Crystal record: Hg3Sn3Se4Te2 (C2/m)

Hg3Sn3Se4Te2 was derived from Pb3Sn3Se4Te2 (C2/m; itself made from PbSe by substitution) by replacing Pb by Hg.

VASP relaxed the cell in r2SCAN, with PBE PAW potentials (Se, Sn_d, Te, Hg), a 500 eV cutoff, Gaussian smearing of 0.1 eV. A copy was also relaxed with PBEsol (VASP) and the machine-learned potential PET-OMAD-S.

Computing times, on virtual CPUs of a shared Intel Xeon server
Method | k-points | One run
r2SCAN (VASP) | 6×6×4 | not given
r2SCAN (GPAW) | 6×6×4 | 8.8 min on 8 CPUs
PBEsol (VASP) | 6×6×4 | not given
HSE03 (VASP) | 3×3×2 | not given
HSE06 (VASP) | 3×3×2 | not given
PET-OMAD-S | n/a | under 1 s on 1 CPU
One run is the wall time to compute the 12-atom cell from scratch, at fixed geometry with those k-points, plus any analysis of its bands, orbitals and charges, which differs between methods.

A machine-learned potential finds that this structure, once disturbed, distorts and gains at least 40 meV per atom. The density of states is a broadened average over interpolated bands, and can be 20% or more from the value at the Fermi level itself.

The crystal is monoclinic, C2/m (No. 12), with a = 13.191 Å, b = 6.067 Å, c = 8.462 Å, β = 106.8°. Its sites are Se 4i (0.1704, 0, 0.340), 2b (0, 1/2, 0), 2d (0, 1/2, 1/2); Sn 4i (0.3402, 0, 0.182), 2c (0, 0, 1/2); Te 4i (0.8316, 0, 0.160); Hg 4i (0.3361, 0, 0.664), 2a (0, 0, 0).

Property | Method and value
Formation energy (eV/atom) | r2SCAN gives −0.209, PBEsol gives −0.220, PET-OMAD-S gives −0.227
Volume per atom (Å³) | r2SCAN gives 27.01, PBEsol gives 26.03, PET-OMAD-S gives 25.87
Bulk modulus (GPa) | PET-OMAD-S gives 56
Density of states within 0.4 eV of E_F (states/eV per atom) | r2SCAN gives 0.27, PBEsol gives 0.30

It has no band gap in r2SCAN.

At 0 K, PET-OMAD-S finds a vibration that is very soft or unstable.